Relaxed structures: In3NSb2

One point defect at a time was put into In3NSb2: N vacancy; In vacancy (next to 2 N); In vacancy (next to 4 Sb). The perfect cell has 30 atoms. Its lattice was held, and the atoms relaxed.

A neutral N vacancy in In3NSb2 (I-4m2), 30-atom cell, relaxed in r2SCAN:
29
Lattice="4.2708 8.5415 0 8.5415 -4.2708 0 2.1354 -6.4061 -8.9813" pbc="T T T"
In 10.566 -10.569 -8.928
In 6.516 -2.248 -8.928
In 10.545 -6.45 -8.744
In 6.537 -6.367 -8.744
Sb 10.7 -4.012 -7.501
Sb 10.652 -0.264 -7.501
Sb 6.405 -0.003 -7.305
Sb 10.415 -8.556 -6.945
Sb 6.666 -4.262 -6.945
In 4.234 0.02 -5.57
In 8.577 -0.026 -5.57
In 4.27 -4.273 -5.45
In 8.956 -3.969 -5.266
In 12.396 -0.307 -5.266
N 4.389 -2.051 -4.574
N 8.421 2.045 -4.574
N 8.667 -1.93 -4.395
N 4.143 1.925 -4.395
In 2.337 -1.733 -3.709
In 10.473 1.728 -3.709
In 6.461 -2.082 -3.59
In 6.349 2.077 -3.59
In 10.676 -2.138 -3.252
Sb 6.613 -4.46 -2.11
Sb 6.197 4.455 -2.11
Sb 6.405 -0.003 -1.7
Sb 2.217 0.016 -1.44
Sb 10.594 -0.021 -1.44
In 8.541 4.268 -0.614

A neutral N vacancy in In3NSb2 (I-4m2), 30-atom cell, relaxed in PBEsol:
29
Lattice="4.2079 8.4158 0 8.4158 -4.2079 0 2.1039 -6.3118 -9.1197" pbc="T T T"
In 10.402 -10.385 -9.06
In 6.428 -2.244 -9.06
In 6.459 -6.304 -8.841
In 10.371 -6.325 -8.841
Sb 10.521 -3.87 -7.63
Sb 10.517 -0.344 -7.63
Sb 6.311 -0.003 -7.44
Sb 10.235 -8.422 -7.039
Sb 6.595 -4.207 -7.039
In 4.163 0.027 -5.671
In 8.459 -0.032 -5.671
In 4.207 -4.211 -5.526
In 8.846 -3.921 -5.32
In 12.192 -0.293 -5.32
N 4.334 -2.015 -4.654
N 8.288 2.01 -4.654
N 8.55 -1.892 -4.453
N 4.072 1.887 -4.453
In 2.308 -1.683 -3.77
In 10.314 1.678 -3.77
In 6.373 -2.038 -3.649
In 6.249 2.033 -3.649
In 10.519 -2.107 -3.275
Sb 6.574 -4.412 -2.173
Sb 6.048 4.407 -2.173
Sb 6.311 -0.003 -1.71
Sb 2.201 -0.005 -1.443
Sb 10.421 0 -1.443
In 8.415 4.205 -0.724

A neutral In vacancy (next to 2 N) in In3NSb2 (I-4m2), 30-atom cell, relaxed in r2SCAN:
29
Lattice="4.2708 8.5415 0 8.5415 -4.2708 0 2.1354 -6.4061 -8.9813" pbc="T T T"
In 10.812 -2.162 -8.973
In 6.271 -2.108 -8.973
In 6.406 -6.406 -8.863
Sb 10.677 -8.542 -7.399
Sb 10.618 -4.287 -7.227
Sb 6.465 0.016 -7.227
Sb 6.397 -4.25 -7.123
Sb 10.686 -0.021 -7.123
In 4.271 0 -5.481
In 4.175 -4.489 -5.387
In 12.908 0.218 -5.387
In 8.588 -4.411 -5.287
In 8.495 0.14 -5.287
N 9.136 -6.383 -4.554
N 7.947 2.112 -4.554
N 4.402 -2.25 -4.513
N 4.139 2.25 -4.513
N 8.542 -2.135 -4.443
In 6.441 -2.306 -3.605
In 10.642 -1.964 -3.605
In 2.437 -2.105 -3.457
In 6.104 2.105 -3.457
Sb 10.697 0.633 -1.953
Sb 10.657 3.638 -1.953
Sb 6.358 -0.182 -1.723
Sb 2.184 0.182 -1.723
Sb 6.406 4.271 -1.634
In 8.653 0.056 -0.111
In 12.701 4.215 -0.111

A neutral In vacancy (next to 2 N) in In3NSb2 (I-4m2), 30-atom cell, relaxed in PBEsol:
29
Lattice="4.2079 8.4158 0 8.4158 -4.2079 0 2.1039 -6.3118 -9.1197" pbc="T T T"
In 6.312 -6.312 -8.984
Sb 10.52 -8.416 -7.525
Sb 10.441 -4.241 -7.368
Sb 6.39 0.033 -7.368
Sb 6.291 -4.169 -7.242
Sb 10.541 -0.038 -7.242
In 4.208 0 -5.582
In 4.104 -4.417 -5.451
In 12.728 0.209 -5.451
In 8.456 -4.328 -5.362
In 8.376 0.12 -5.362
N 8.944 -6.281 -4.552
N 4.326 -2.219 -4.59
N 7.887 2.073 -4.552
N 4.09 2.219 -4.59
N 8.416 -2.104 -4.518
In 6.338 -2.277 -3.643
In 10.494 -1.931 -3.643
In 2.392 -2.059 -3.495
In 6.024 2.059 -3.495
Sb 10.557 0.62 -2.028
Sb 10.483 3.588 -2.028
Sb 6.26 -0.192 -1.735
Sb 2.156 0.192 -1.735
Sb 6.312 4.208 -1.657
In 8.563 0.042 -0.142
In 12.476 4.165 -0.142
In 4.051 4.239 -0.007
In 8.573 4.177 -0.007

A neutral In vacancy (next to 4 Sb) in In3NSb2 (I-4m2), 30-atom cell, relaxed in r2SCAN:
{"group": "I-4", "cell": {"a": 9.55, "c": 17.963}, "sites": [["In", "4e", 0, 0, 0.3065], ["In", "8g", 0.0961, 0.7027, 0.8018], ["In", "8g", 0.0962, 0.7047, 0.1964], ["In", "8g", 0.1411, 0.6941, 0.4979], ["N", "2d", 0, 0.5, 0.75], ["N", "8g", 0.1077, 0.2057, 0.2535], ["Sb", "4f", 0, 0.5, 0.0946], ["Sb", "8g", 0.0712, 0.1435, 0.9051], ["Sb", "8g", 0.0778, 0.2176, 0.5957]]}

A neutral In vacancy (next to 4 Sb) in In3NSb2 (I-4m2), 30-atom cell, relaxed in PBEsol:
{"group": "I-4", "cell": {"a": 9.409, "c": 18.239}, "sites": [["In", "4e", 0, 0, 0.3058], ["In", "8g", 0.0939, 0.7031, 0.8025], ["In", "8g", 0.0973, 0.7065, 0.1964], ["In", "8g", 0.1422, 0.6952, 0.4966], ["N", "2d", 0, 0.5, 0.75], ["N", "8g", 0.107, 0.2041, 0.253], ["Sb", "4f", 0, 0.5, 0.095], ["Sb", "8g", 0.0706, 0.1425, 0.9079], ["Sb", "8g", 0.0756, 0.2191, 0.5956]]}
